Relaxed structures: HgMn6Te7

In HgMn6Te7, every Te atom was replaced by S or Se. Each began in the structure of HgMn6Te7, and the atoms and the lattice relaxed within its symmetry.

HgMn6S7 (I-4m2), spin-polarized, relaxed in PBEsol (VASP):
{"group": "I-4m2", "cell": {"a": 3.943, "c": 38.731}, "sites": [["Hg", "2b", 0, 0, 0.5], ["Mn", "4e", 0, 0, 0.0754], ["Mn", "4e", 0, 0, 0.2151], ["Mn", "4e", 0, 0, 0.3547], ["S", "2c", 0, 0.5, 0.25], ["S", "4f", 0, 0.5, 0.1104], ["S", "4f", 0, 0.5, 0.5414], ["S", "4f", 0, 0.5, 0.6802]]}

HgMn6Se7 (I-4m2), spin-polarized, relaxed in PBEsol (VASP):
{"group": "I-4m2", "cell": {"a": 4.155, "c": 40.758}, "sites": [["Hg", "2b", 0, 0, 0.5], ["Mn", "4e", 0, 0, 0.0747], ["Mn", "4e", 0, 0, 0.2149], ["Mn", "4e", 0, 0, 0.3552], ["Se", "2c", 0, 0.5, 0.25], ["Se", "4f", 0, 0.5, 0.1097], ["Se", "4f", 0, 0.5, 0.5406], ["Se", "4f", 0, 0.5, 0.6799]]}
